Relaxed structures: CdZn3O4

Biaxial strain was applied to CdZn3O4 in the (001) plane. Positive strain is tensile. The atoms and the rest of the lattice relaxed, so that the only stress is the imposed one.

CdZn3O4 (Amm2), +1.5% biaxial strain in the (001) plane, relaxed in PBE (VASP):
{"group": "Amm2", "cell": {"a": 3.397, "b": 6.849, "c": 9.331}, "sites": [["Cd", "2a", 0, 0, 0.995], ["O", "2b", 0.5, 0, 0.1416], ["O", "2b", 0.5, 0, 0.626], ["O", "4d", 0, 0.2319, 0.3657], ["Zn", "2a", 0, 0, 0.4995], ["Zn", "4e", 0.5, 0.2495, 0.2489]]}

CdZn3O4 (Amm2), +3% biaxial strain in the (001) plane, relaxed in PBE (VASP):
{"group": "Amm2", "cell": {"a": 3.447, "b": 6.95, "c": 9.096}, "sites": [["Cd", "2a", 0, 0, 0.9938], ["O", "2b", 0.5, 0, 0.1411], ["O", "2b", 0.5, 0, 0.6273], ["O", "4d", 0, 0.2313, 0.3656], ["Zn", "2a", 0, 0, 0.5002], ["Zn", "4e", 0.5, 0.2485, 0.2489]]}

CdZn3O4 (Amm2), +4.5% biaxial strain in the (001) plane, relaxed in PBE (VASP):
{"group": "Amm2", "cell": {"a": 3.497, "b": 7.052, "c": 8.855}, "sites": [["Cd", "2a", 0, 0, 0.9925], ["O", "2b", 0.5, 0, 0.1406], ["O", "2b", 0.5, 0, 0.6288], ["O", "4d", 0, 0.2307, 0.3654], ["Zn", "2a", 0, 0, 0.5008], ["Zn", "4e", 0.5, 0.2476, 0.2489]]}

CdZn3O4 (Amm2), +4.5% biaxial strain in the (001) plane, other dimensions held, relaxed in PBE (VASP):
{"group": "Amm2", "cell": {"a": 3.497, "b": 7.052, "c": 9.554}, "sites": [["Cd", "2a", 0, 0, 0.9959], ["O", "2b", 0.5, 0, 0.1407], ["O", "2b", 0.5, 0, 0.6258], ["O", "4d", 0, 0.2332, 0.3661], ["Zn", "2a", 0, 0, 0.4985], ["Zn", "4e", 0.5, 0.2473, 0.2491]]}
